Relaxed structures: Fe2Co2Al7

In Fe2Co2Al7, every Fe atom was replaced by Cu or Ru. Each began in the structure of Fe2Co2Al7, and the atoms and the lattice relaxed within its symmetry.

Fe2Co2Al7 (C2/m), spin-polarized, relaxed in BEEF-vdW (VASP) (doubtful):
{"group": "C2/m", "cell": {"a": 6.152, "b": 7.49, "c": 6.513, "beta": 102.07}, "sites": [["Al", "2c", 0, 0, 0.5], ["Al", "4i", 0.1817, 0, 0.9285], ["Al", "8j", 0.211, 0.3004, 0.6962], ["Co", "4g", 0, 0.2949, 0], ["Fe", "4i", 0.1207, 0.5, 0.371]]}

Cu2Co2Al7 (C2/m), relaxed in PBEsol (VASP):
{"group": "C2/m", "cell": {"a": 5.995, "b": 7.592, "c": 6.594, "beta": 102.3}, "sites": [["Al", "2c", 0, 0, 0.5], ["Al", "4i", 0.1817, 0, 0.9299], ["Al", "8j", 0.2189, 0.298, 0.7009], ["Co", "4g", 0, 0.2889, 0], ["Cu", "4i", 0.1055, 0.5, 0.3549]]}

Cu2Co2Al7 (C2/m), relaxed in BEEF-vdW (VASP):
{"group": "C2/m", "cell": {"a": 6.073, "b": 7.637, "c": 6.672, "beta": 102.29}, "sites": [["Al", "2c", 0, 0, 0.5], ["Al", "4i", 0.1782, 0, 0.9272], ["Al", "8j", 0.2218, 0.2993, 0.7011], ["Co", "4g", 0, 0.2907, 0], ["Cu", "4i", 0.1049, 0.5, 0.3544]]}

Ru2Co2Al7 (C2/m), relaxed in PBEsol (VASP):
{"group": "C2/m", "cell": {"a": 6.335, "b": 7.478, "c": 6.581, "beta": 103.39}, "sites": [["Al", "2c", 0, 0, 0.5], ["Al", "4i", 0.1814, 0, 0.9374], ["Al", "8j", 0.2132, 0.3021, 0.7002], ["Co", "4g", 0, 0.2916, 0], ["Ru", "4i", 0.1285, 0.5, 0.3589]]}

Ru2Co2Al7 (C2/m), relaxed in BEEF-vdW (VASP):
{"group": "C2/m", "cell": {"a": 6.407, "b": 7.537, "c": 6.642, "beta": 103.28}, "sites": [["Al", "2c", 0, 0, 0.5], ["Al", "4i", 0.1802, 0, 0.9371], ["Al", "8j", 0.2132, 0.3028, 0.6997], ["Co", "4g", 0, 0.2912, 0], ["Ru", "4i", 0.1301, 0.5, 0.3594]]}
